Ti2VWC2 (Pm)

This crystal was built from Nb2VWC2 (Pm; itself made from Nb2C by substitution) by replacing Nb by Ti.

We optimised the atoms and lattice with plane-wave r2SCAN in our DFT code, keeping the symmetry. For comparison we relaxed it with PBEsol (our DFT code).

Computing times, on virtual CPUs of a shared AMD EPYC server
Method | k-points | One run
r2SCAN (our DFT code) | 8×12×7 | 97 s on 1 CPU
PBEsol (our DFT code) | 8×12×7 | 49 s on 1 CPU
r2SCAN-L (VASP) | 8×12×7 | not given
HSE06 (our DFT code) | 7×10×6 | 69 s on 4 CPUs
HSEsol (our DFT code) | 7×10×6 | 78 s on 4 CPUs
One run is the wall time to compute the 6-atom cell from scratch, at fixed geometry with those k-points, plus any analysis of its bands, orbitals and charges, which differs between methods.

The formation energy's elemental references include diamond-cubic C. The plasma energy is the unscreened one, from the bands' slopes on the Fermi surface, which was sampled on a fine grid of its own, and not on the k-mesh. It is not the plasmon's energy, which is shifted by transitions between bands. Among metals that have been measured, Drude fits to optical data mostly come within 10% of such values for simple and noble metals. They are up to about 40% lower for transition metals and their compounds, and lower still for strongly correlated ones. The mean over directions is a root mean square. Spin-orbit coupling can matter with W: in tests on metals with 5d elements, it lowered the plasma energy by 5% typically and 17% at most. The resistivity is only the part that phonons cause in a perfect, ordered crystal, by the Boltzmann equation with harmonic phonons and no thermal expansion. In tests, half of 74 compounds measured 1.1 to 2 times r2SCAN's value, or 1.2 to 2.1 times PBEsol's, in part from their defects. A quarter measured more, carbides often several times as much, and a few about a third less than was computed. Spin-orbit coupling is left out, and can matter with W: in tests with Ta, W, Re, Ir and Pt, leaving it out put the resistivity 4 to 36% low. The mean over directions is the inverse of the mean conductivity, and is near a polycrystal's value.

The crystal is monoclinic, Pm (No. 6), with a = 4.753 Å, b = 3.025 Å, c = 5.114 Å, β = 96.5°. Its sites are C 1a (0.990, 0, 0.994), 1b (0.999, 1/2, 0.504); V 1b (0.766, 1/2, 0.801); Ti 1a (0.263, 0, 0.697), 1a (0.739, 0, 0.307); W 1b (0.244, 1/2, 0.197).

At 0 K, r2SCAN finds no imaginary vibration in a supercell of 144 atoms.

Method | Formation energy (eV/atom) | Volume per atom (Å³) | Resistivity from phonons at 300 K (mean over directions), in μΩ cm | Drude plasma energy (mean over directions), in eV
r2SCAN | −0.614 | 12.18 | 19.3 | 3.21
PBEsol | −0.568 | 11.95 | 17.1 | 3.13

It has no band gap in r2SCAN, and the states at the Fermi level are mainly Ti d, V d and W d. It has none in HSE06 or HSEsol either.